Relaxed structures: Mg3LaSc2

In Mg3LaSc2, every Sc atom was replaced by Zr or Hf. Each began in the structure of Mg3LaSc2, and the atoms and the lattice relaxed within its symmetry.

Mg3LaSc2 (P4/mmm), relaxed in PBEsol (our DFT code):
{"group": "P4/mmm", "cell": {"a": 3.496, "c": 12.208}, "sites": [["La", "1a", 0, 0, 0], ["Mg", "1d", 0.5, 0.5, 0.5], ["Mg", "2h", 0.5, 0.5, 0.1971], ["Sc", "2g", 0, 0, 0.355]]}

Mg3LaSc2 (P4/mmm), relaxed in mBEEF (VASP):
{"group": "P4/mmm", "cell": {"a": 3.557, "c": 12.08}, "sites": [["La", "1a", 0, 0, 0], ["Mg", "1d", 0.5, 0.5, 0.5], ["Mg", "2h", 0.5, 0.5, 0.1974], ["Sc", "2g", 0, 0, 0.3556]]}

Mg3LaSc2 (P4/mmm), relaxed in HSE06 (our DFT code):
{"group": "P4/mmm", "cell": {"a": 3.541, "c": 12.419}, "sites": [["La", "1a", 0, 0, 0], ["Mg", "1d", 0.5, 0.5, 0.5], ["Mg", "2h", 0.5, 0.5, 0.1976], ["Sc", "2g", 0, 0, 0.3577]]}

Mg3LaSc2 (P4/mmm), relaxed in HSE12+SOC (our DFT code):
{"group": "P4/mmm", "cell": {"a": 3.544, "c": 12.402}, "sites": [["La", "1a", 0, 0, 0], ["Mg", "1d", 0.5, 0.5, 0.5], ["Mg", "2h", 0.5, 0.5, 0.1977], ["Sc", "2g", 0, 0, 0.3584]]}

Mg3LaZr2 (P4/mmm), relaxed in PBEsol (our DFT code):
{"group": "P4/mmm", "cell": {"a": 3.173, "c": 14.04}, "sites": [["La", "1a", 0, 0, 0], ["Mg", "1d", 0.5, 0.5, 0.5], ["Mg", "2h", 0.5, 0.5, 0.1901], ["Zr", "2g", 0, 0, 0.3459]]}

Mg3LaZr2 (P4/mmm), relaxed in mBEEF (VASP):
{"group": "P4/mmm", "cell": {"a": 3.223, "c": 13.906}, "sites": [["La", "1a", 0, 0, 0], ["Mg", "1d", 0.5, 0.5, 0.5], ["Mg", "2h", 0.5, 0.5, 0.191], ["Zr", "2g", 0, 0, 0.346]]}

Mg3LaHf2 (P4/mmm), relaxed in PBEsol (our DFT code):
{"group": "P4/mmm", "cell": {"a": 3.147, "c": 14.04}, "sites": [["Hf", "2g", 0, 0, 0.346], ["La", "1a", 0, 0, 0], ["Mg", "1d", 0.5, 0.5, 0.5], ["Mg", "2h", 0.5, 0.5, 0.1916]]}

Mg3LaHf2 (P4/mmm), relaxed in mBEEF (VASP):
{"group": "P4/mmm", "cell": {"a": 3.153, "c": 14.06}, "sites": [["Hf", "2g", 0, 0, 0.3461], ["La", "1a", 0, 0, 0], ["Mg", "1d", 0.5, 0.5, 0.5], ["Mg", "2h", 0.5, 0.5, 0.1929]]}

Mg3LaHf2 (P4/mmm), relaxed in HSE06 (our DFT code) (doubtful: it relaxed to a cell whose proportions differ from the given one's by over 8%):
{"group": "P4/mmm", "cell": {"a": 3.332, "c": 13.121}, "sites": [["Hf", "2g", 0, 0, 0.349], ["La", "1a", 0, 0, 0], ["Mg", "1d", 0.5, 0.5, 0.5], ["Mg", "2h", 0.5, 0.5, 0.1966]]}
